Relaxed structures: RuB

The outermost plane of B on both faces of a (10-10) film of RuB was replaced by C, P or Ga. The film has 20 atoms in its cell. They relaxed, at the in-plane lattice that an earlier step gave it.

A (10-10) film of RuB, about 12 Å thick, relaxed in PBEsol:
20
Lattice="2.8367 0 0 0 5.7344 0 0 0 24.4627" pbc="T T F"
B 0 1.434 6.739
Ru 1.418 0.027 7.384
Ru 1.418 2.84 7.384
B 0 4.301 8.047
B 1.418 1.434 8.908
Ru 0 2.873 9.803
Ru 0 5.729 9.803
B 1.418 4.301 10.581
B 0 1.434 11.397
Ru 1.418 0 12.231
Ru 1.418 2.867 12.231
B 0 4.301 13.065
B 1.418 1.434 13.882
Ru 0 0.005 14.659
Ru 0 2.862 14.659
B 1.418 4.301 15.555
B 0 1.434 16.416
Ru 1.418 2.894 17.079
Ru 1.418 5.707 17.079
B 0 4.301 17.723

A (10-10) film of RuB, about 12 Å thick, with C for the outermost B, relaxed in PBEsol:
20
Lattice="2.8367 0 0 0 5.7344 0 0 0 23.9835" pbc="T T F"
C 0 1.434 6.532
Ru 1.418 0.084 7.102
Ru 1.418 2.783 7.102
B 0 4.301 7.842
B 1.418 1.434 8.714
Ru 0 2.877 9.552
Ru 0 5.725 9.552
B 1.418 4.301 10.348
B 0 1.434 11.163
Ru 1.418 0 11.992
Ru 1.418 2.867 11.992
B 0 4.301 12.82
B 1.418 1.434 13.635
Ru 0 0.009 14.431
Ru 0 2.858 14.431
B 1.418 4.301 15.269
B 0 1.434 16.142
Ru 1.418 2.952 16.882
Ru 1.418 5.65 16.882
C 0 4.301 17.452

A (10-10) film of RuB, about 12 Å thick, with P for the outermost B, relaxed in PBEsol:
20
Lattice="2.8367 0 0 0 5.7344 0 0 0 23.9835" pbc="T T F"
P 0 1.434 5.858
Ru 1.418 0.017 7.154
Ru 1.418 2.851 7.154
B 0 4.301 7.807
B 1.418 1.434 8.671
Ru 0 2.868 9.564
Ru 0 5.733 9.564
B 1.418 4.301 10.34
B 0 1.434 11.158
Ru 1.418 0 11.992
Ru 1.418 2.867 11.992
B 0 4.301 12.826
B 1.418 1.434 13.643
Ru 0 0.001 14.42
Ru 0 2.866 14.42
B 1.418 4.301 15.312
B 0 1.434 16.176
Ru 1.418 2.884 16.829
Ru 1.418 5.718 16.829
P 0 4.301 18.126

A (10-10) film of RuB, about 12 Å thick, with Ga for the outermost B, relaxed in PBEsol:
20
Lattice="2.8367 0 0 0 5.7344 0 0 0 23.9835" pbc="T T F"
Ga 0 1.434 5.715
Ru 1.418 2.891 7.188
Ru 1.418 5.71 7.188
B 0 4.301 7.771
B 1.418 1.434 8.629
Ru 0 0 9.562
Ru 0 2.868 9.562
B 1.418 4.301 10.332
B 0 1.434 11.151
Ru 1.418 0 11.992
Ru 1.418 2.867 11.992
B 0 4.301 12.833
B 1.418 1.434 13.651
Ru 0 0 14.422
Ru 0 2.867 14.422
B 1.418 4.301 15.354
B 0 1.434 16.213
Ru 1.418 0.024 16.795
Ru 1.418 2.843 16.795
Ga 0 4.301 18.269
